La4Hf2TiO12 (R-3)

This crystal was derived from La4Ti3O12 (R-3) by replacing 66.7% of the Ti by Hf in an ordered pattern.

We optimised the atoms and lattice with plane-wave HSE06 in VASP, keeping the symmetry. We then ran local-orbital PBEsol+U (SIESTA; U = 3 eV on Ti 3d) on the result. For comparison we relaxed it with r2SCAN (VASP).

Computing times, on virtual CPUs of a shared Intel Xeon server
Method | k-points | One run
HSE06 (VASP) | 3×3×3 | not given
r2SCAN (VASP) | 5×5×5 | not given
PBEsol+U (SIESTA) | 5×5×5 | 1.9 min on 4 CPUs
TASK (VASP) | 5×5×5 | not given
One run is the wall time to compute the 19-atom cell from scratch, at fixed geometry with those k-points, plus any analysis of its bands, orbitals and charges, which differs between methods. Semilocal runs correct the energies, forces and stresses of HSE06 (VASP) for a coarse k-mesh, and a single run's time leaves them out.

The HSE06 k-mesh is coarse, which can put its gap about 0.05 eV off.

Property | Method and value
Band gap (eV) | HSE06 gives 4.65, r2SCAN gives 3.42, PBEsol+U gives 3.38
Formation energy (eV/atom) | HSE06 gives −3.643, r2SCAN gives −3.818
Volume per atom (Å³) | HSE06 gives 13.04, r2SCAN gives 13.11
Harmonic-mean hole mass (m_e) | r2SCAN gives 1.20

In HSE06 the gap is nearly direct; the valence edge is mainly O p.

At 0 K, the machine-learned potential MACE-MPA-0 finds no imaginary vibration in a supercell of 76 atoms. Its HSE06 energy of mixing from La4Ti3O12 and La4Hf3O12 in the R-3 structure is +13 meV/atom.

data_La4Hf2TiO12
_symmetry_space_group_name_H-M 'R-3'
_symmetry_Int_Tables_number 148
_cell_length_a 5.706
_cell_length_b 5.706
_cell_length_c 26.356
_cell_angle_alpha 90
_cell_angle_beta 90
_cell_angle_gamma 120
loop_
_atom_site_label
_atom_site_fract_x
_atom_site_fract_y
_atom_site_fract_z
O1 0.2346 0.3264 0.0403
O2 0.4234 0.0177 0.1223
Ti1 0 0 0
Hf1 0 0 0.4223
La1 0 0 0.1378
La2 0 0 0.2846

La has 6 O at 2.40 to 2.54 Å; Hf has 6 O at 2.00 to 2.15 Å; Ti has 6 O at 1.97 Å.